Cubic W6CoIr from first principles

W6CoIr was modelled from Mo6RuIr (Pm-3) by replacing Ru by Co, then replacing Mo by W.

VASP relaxed the cell in PBE, with PBE PAW potentials (Co, W_sv, Ir), a 450 eV cutoff, Gaussian smearing of 0.1 eV. A copy was also relaxed with the machine-learned potential PET-OMat-S.

Computing times, on virtual CPUs of a shared server
Method | k-points | One run
PBE (VASP) | 8×8×8 | 2.7 min on 4 CPUs
PET-OMat-S | n/a | under 1 s on 1 CPU
One run is the wall time to compute the 8-atom cell from scratch, at fixed geometry with those k-points, plus any analysis of its bands, orbitals and charges, which differs between methods.

The density of states is a broadened average over interpolated bands, and can be 20% or more from the value at the Fermi level itself. The spins were started parallel, and another order may lie lower.

Property | Method and value
Formation energy (eV/atom) | PBE gives 0.071, PET-OMat-S gives 0.084
Spin moment per atom (μB) | PBE gives 0.13
Volume per atom (Å³) | PBE gives 15.40, PET-OMat-S gives 15.42
Bulk modulus (GPa) | PET-OMat-S gives 280
Density of states within 0.4 eV of E_F (states/eV per atom) | PBE gives 1.10

It has no band gap in PBE, and the states at the Fermi level are mainly W d and Co d.

At 0 K, PET-OMat-S finds no imaginary vibration in a supercell of 64 atoms. In PBE it is unstable against its elements.

data_W6CoIr
_symmetry_space_group_name_H-M 'Pm-3'
_symmetry_Int_Tables_number 200
_cell_length_a 4.976
_cell_length_b 4.976
_cell_length_c 4.976
_cell_angle_alpha 90
_cell_angle_beta 90
_cell_angle_gamma 90
loop_
_atom_site_label
_atom_site_fract_x
_atom_site_fract_y
_atom_site_fract_z
W1 0 0.5 0.2483
Co1 0 0 0
Ir1 0.5 0.5 0.5